Relaxed structures: MnFe3PtPd

Films of MnFe3PtPd with (110) faces were cut to different thicknesses. Each has the bulk's composition, and bare surfaces. Indices refer to the conventional cell of the ordered crystal (Pmm2). The in-plane lattice was held at the bulk's, and all atoms relaxed.

MnFe3PtPd (Pmm2), spin-polarized, relaxed in r2SCAN:
{"group": "Pmm2", "cell": {"a": 2.72, "b": 3.837, "c": 7.9}, "sites": [["Fe", "1a", 0, 0, 0.0031], ["Fe", "1a", 0, 0, 0.3318], ["Fe", "1a", 0, 0, 0.6629], ["Mn", "1d", 0.5, 0.5, 0.1668], ["Pd", "1d", 0.5, 0.5, 0.841], ["Pt", "1d", 0.5, 0.5, 0.4945]]}

The (110) surface of MnFe3PtPd (Pmm2), 4.3 Å film, spin-polarized, relaxed in r2SCAN:
12
Lattice="7.8976 0 0 0 4.7048 0 0 0 15.1297" pbc="T T F"
Mn 6.559 0.781 6.121
Pd 1.268 0.819 6.44
Pt 3.982 0.818 6.437
Fe 2.705 3.129 6.533
Fe 5.306 3.133 6.646
Fe 7.821 3.142 6.679
Fe 5.306 1.54 8.484
Fe 7.821 1.531 8.451
Fe 2.705 1.544 8.597
Pd 1.268 3.854 8.69
Pt 3.982 3.855 8.692
Mn 6.559 3.892 9.008

The (110) surface of MnFe3PtPd (Pmm2), 4.3 Å film, spin-polarized, relaxed in PBEsol:
12
Lattice="7.799 0 0 0 4.5116 0 0 0 15.1297" pbc="T T F"
Mn 6.484 0.763 6.094
Pd 1.255 0.8 6.414
Pt 3.942 0.804 6.439
Fe 2.634 3.028 6.578
Fe 5.291 3.041 6.668
Fe 7.69 3.054 6.709
Fe 7.69 1.427 8.42
Fe 5.291 1.44 8.462
Fe 2.634 1.453 8.551
Pd 1.255 3.681 8.715
Pt 3.942 3.677 8.69
Mn 6.484 3.718 9.036

The (110) surface of MnFe3PtPd (Pmm2), 6.4 Å film, spin-polarized, relaxed in r2SCAN:
18
Lattice="7.8976 0 0 0 4.7048 0 0 0 17.2595" pbc="T T F"
Mn 6.569 0.781 6.247
Pd 1.264 0.824 6.439
Fe 2.706 3.141 6.426
Pt 3.998 0.82 6.452
Fe 0.014 3.089 6.544
Fe 5.211 3.096 6.481
Fe 2.654 1.547 8.63
Fe 5.312 1.547 8.63
Fe 7.855 1.547 8.63
Pd 1.263 3.899 8.63
Pt 3.965 3.899 8.63
Mn 6.557 3.899 8.63
Fe 0.014 0.005 10.716
Pd 1.264 2.27 10.821
Pt 3.998 2.274 10.807
Fe 2.706 4.658 10.833
Fe 5.211 4.703 10.778
Mn 6.569 2.313 11.012

The (110) surface of MnFe3PtPd (Pmm2), 6.4 Å film, spin-polarized, relaxed in PBEsol:
18
Lattice="7.799 0 0 0 4.5116 0 0 0 17.2595" pbc="T T F"
Mn 6.49 0.691 6.251
Pd 1.246 0.775 6.445
Pt 3.952 0.784 6.467
Fe 2.649 3 6.496
Fe 5.242 2.963 6.535
Fe 7.703 2.957 6.594
Fe 2.604 1.483 8.63
Fe 5.283 1.483 8.63
Fe 7.734 1.483 8.63
Pd 1.264 3.739 8.63
Pt 3.942 3.739 8.63
Mn 6.499 3.739 8.63
Fe 5.242 0.004 10.724
Fe 7.703 0.01 10.666
Pd 1.246 2.192 10.814
Pt 3.952 2.183 10.792
Fe 2.649 4.478 10.763
Mn 6.49 2.276 11.008

The (110) surface of MnFe3PtPd (Pmm2), 8.5 Å film, spin-polarized, relaxed in r2SCAN:
24
Lattice="7.8976 0 0 0 4.7048 0 0 0 19.3892" pbc="T T F"
Mn 6.571 0.776 6.176
Pd 1.27 0.798 6.397
Pt 4.002 0.798 6.417
Fe 2.698 3.117 6.412
Fe 5.211 3.09 6.434
Fe 0.018 3.082 6.484
Fe 2.649 1.522 8.603
Fe 5.296 1.535 8.567
Fe 7.861 1.534 8.555
Pd 1.253 3.884 8.595
Pt 3.986 3.877 8.599
Mn 6.572 3.913 8.582
Pd 1.253 2.336 10.794
Pt 3.986 2.342 10.79
Mn 6.572 2.307 10.808
Fe 2.649 4.698 10.786
Fe 5.296 4.685 10.822
Fe 7.861 4.686 10.835
Fe 0.018 3.138 12.905
Pd 1.27 0.717 12.992
Pt 4.002 0.717 12.972
Fe 2.698 3.103 12.977
Fe 5.211 3.13 12.955
Mn 6.571 0.739 13.213

The (110) surface of MnFe3PtPd (Pmm2), 8.5 Å film, spin-polarized, relaxed in PBEsol (doubtful):
24
Lattice="7.799 0 0 0 4.5116 0 0 0 19.3892" pbc="T T F"
Pd 1.243 0.743 6.433
Mn 6.488 0.653 6.409
Pt 3.958 0.751 6.464
Fe 2.651 2.978 6.493
Fe 5.257 2.925 6.593
Fe 7.7 2.902 6.622
Fe 2.601 1.5 8.562
Fe 5.299 1.501 8.629
Fe 7.709 1.5 8.625
Pd 1.243 3.757 8.625
Pt 3.95 3.757 8.636
Mn 6.494 3.801 8.608
Pd 1.243 2.208 10.765
Pt 3.95 2.208 10.753
Mn 6.494 2.163 10.782
Fe 2.601 4.465 10.828
Fe 5.299 4.464 10.76
Fe 7.709 4.465 10.764
Fe 5.257 3.04 12.797
Fe 7.7 3.062 12.767
Pt 3.958 0.702 12.926
Fe 2.651 2.986 12.897
Pd 1.243 0.71 12.956
Mn 6.488 0.8 12.981
